PbGeO3 (R3c)

The starting structure is that of Fe2O3 (R-3c), with Fe replaced by equal parts of Pb and Ge in one ordered arrangement.

How was it computed?
VASP relaxed the cell in PBE, with PBE PAW potentials (O, Ge_d, Pb_d), a 520 eV cutoff, Gaussian smearing of 0.02 eV. A copy was also relaxed with the machine-learned potential SevenNet-l3i5.

Computing times, on virtual CPUs of a shared server
Method | k-points | One run
PBE (VASP) | 6×6×6 | 2 min on 1 CPU
SevenNet-l3i5 | n/a | 1 s on 1 CPU
One run is the wall time to compute the 10-atom cell from scratch, at fixed geometry with those k-points, plus any analysis of its bands, orbitals and charges, which differs between methods.

The relaxed crystal lies within 0.1 Å of the higher symmetry R-3c. In a test of crystals so near a higher symmetry, about one in twenty had stopped over 1 meV per atom short of its minimum.

What does the calculation predict?
Property | Method and value
Formation energy (eV/atom) | PBE gives −1.304, SevenNet-l3i5 gives −1.307
Volume per atom (Å³) | PBE gives 11.83, SevenNet-l3i5 gives 11.83
Bulk modulus (GPa) | SevenNet-l3i5 gives 133

It has no band gap in PBE.

What is known of its stability?
At 0 K, SevenNet-l3i5 finds no imaginary vibration in a supercell of 80 atoms.

Where are the atoms?
The crystal is trigonal (R3c). Its primitive cell in extended XYZ format, in Å:
10
Lattice="2.7554 1.5908 4.4964 -2.7554 1.5908 4.4964 0 -3.1816 4.4964" pbc="T T T"
O 0.057 -1.588 3.591
O -1.404 0.745 3.591
O 1.409 -0.747 5.839
O -0.057 1.594 5.839
O -1.352 -0.846 5.839
O 1.347 0.843 3.591
Ge 0 0 4.726
Ge 0 0 11.471
Pb 0 0 1.363
Pb 0 0 8.107

Ge has 6 O at 1.94 to 1.95 Å.